Relaxed structures: LaNbO4

In LaNbO4, a fraction x of the Nb atoms was replaced by As. Every composition used one cell of 12 atoms with 2 of these sites, and the atoms and the lattice relaxed.

LaNbO4 (I41/amd), relaxed in AM05 (VASP):
{"group": "I4_1/amd", "origin": 2, "cell": {"a": 7.59, "c": 6.851}, "sites": [["La", "4b", 0, 0.25, 0.375], ["Nb", "4a", 0, 0.25, 0.875], ["O", "16h", 0, 0.0642, 0.697]]}

LaNbO4 (I41/amd), relaxed in r2SCAN+rVV10 (our DFT code):
{"group": "I4_1/amd", "origin": 2, "cell": {"a": 7.561, "c": 6.868}, "sites": [["La", "4b", 0, 0.25, 0.375], ["Nb", "4a", 0, 0.25, 0.875], ["O", "16h", 0, 0.0652, 0.6992]]}

LaNbO4 (I41/amd), relaxed in MS-PBEl (VASP):
{"group": "I4_1/amd", "origin": 2, "cell": {"a": 7.621, "c": 6.893}, "sites": [["La", "4b", 0, 0.25, 0.375], ["Nb", "4a", 0, 0.25, 0.875], ["O", "16h", 0, 0.0656, 0.7006]]}

LaNbO4 (I41/amd), relaxed in HISS (our DFT code):
{"group": "I4_1/amd", "origin": 2, "cell": {"a": 7.563, "c": 6.852}, "sites": [["La", "4b", 0, 0.25, 0.375], ["Nb", "4a", 0, 0.25, 0.875], ["O", "16h", 0, 0.0669, 0.7005]]}

La2NbAsO8 (I-4m2), relaxed in PBEsol (our DFT code):
{"group": "I-4m2", "cell": {"a": 7.471, "c": 6.68}, "sites": [["As", "2b", 0, 0, 0.5], ["La", "2a", 0, 0, 0], ["La", "2c", 0, 0.5, 0.25], ["Nb", "2d", 0, 0.5, 0.75], ["O", "8i", 0, 0.1764, 0.3376], ["O", "8i", 0, 0.3158, 0.9334]]}

La2NbAsO8 (I-4m2), relaxed in AM05 (VASP):
{"group": "I-4m2", "cell": {"a": 7.508, "c": 6.704}, "sites": [["As", "2b", 0, 0, 0.5], ["La", "2a", 0, 0, 0], ["La", "2c", 0, 0.5, 0.25], ["Nb", "2d", 0, 0.5, 0.75], ["O", "8i", 0, 0.1763, 0.3368], ["O", "8i", 0, 0.3151, 0.9347]]}

La2NbAsO8 (I-4m2), relaxed in r2SCAN+rVV10 (our DFT code):
{"group": "I-4m2", "cell": {"a": 7.473, "c": 6.718}, "sites": [["As", "2b", 0, 0, 0.5], ["La", "2a", 0, 0, 0], ["La", "2c", 0, 0.5, 0.25], ["Nb", "2d", 0, 0.5, 0.75], ["O", "8i", 0, 0.1759, 0.3405], ["O", "8i", 0, 0.3156, 0.9321]]}

La2NbAsO8 (I-4m2), relaxed in MS-PBEl (VASP):
{"group": "I-4m2", "cell": {"a": 7.559, "c": 6.747}, "sites": [["As", "2b", 0, 0, 0.5], ["La", "2a", 0, 0, 0], ["La", "2c", 0, 0.5, 0.25], ["Nb", "2d", 0, 0.5, 0.75], ["O", "8i", 0, 0.1759, 0.3374], ["O", "8i", 0, 0.3167, 0.9309]]}

La2NbAsO8 (I-4m2), relaxed in HISS (our DFT code):
{"group": "I-4m2", "cell": {"a": 7.476, "c": 6.698}, "sites": [["As", "2b", 0, 0, 0.5], ["La", "2a", 0, 0, 0], ["La", "2c", 0, 0.5, 0.25], ["Nb", "2d", 0, 0.5, 0.75], ["O", "8i", 0, 0.1739, 0.3416], ["O", "8i", 0, 0.3172, 0.9308]]}

La2NbAsO8 (I-4m2), relaxed in WC (SIESTA):
{"group": "I-4m2", "cell": {"a": 7.508, "c": 6.719}, "sites": [["As", "2b", 0, 0, 0.5], ["La", "2a", 0, 0, 0], ["La", "2c", 0, 0.5, 0.25], ["Nb", "2d", 0, 0.5, 0.75], ["O", "8i", 0, 0.1773, 0.3341], ["O", "8i", 0, 0.3161, 0.9336]]}

LaAsO4 (I41/amd), relaxed in r2SCAN+rVV10 (our DFT code):
{"group": "I4_1/amd", "origin": 2, "cell": {"a": 7.368, "c": 6.559}, "sites": [["As", "4a", 0, 0.25, 0.875], ["La", "4b", 0, 0.25, 0.375], ["O", "16h", 0, 0.0724, 0.7119]]}

LaAsO4 (I41/amd), relaxed in HISS (our DFT code):
{"group": "I4_1/amd", "origin": 2, "cell": {"a": 7.371, "c": 6.537}, "sites": [["As", "4a", 0, 0.25, 0.875], ["La", "4b", 0, 0.25, 0.375], ["O", "16h", 0, 0.0743, 0.7128]]}

LaAsO4 (I41/amd), relaxed in WC (SIESTA):
{"group": "I4_1/amd", "origin": 2, "cell": {"a": 7.421, "c": 6.582}, "sites": [["As", "4a", 0, 0.25, 0.875], ["La", "4b", 0, 0.25, 0.375], ["O", "16h", 0, 0.0712, 0.7062]]}
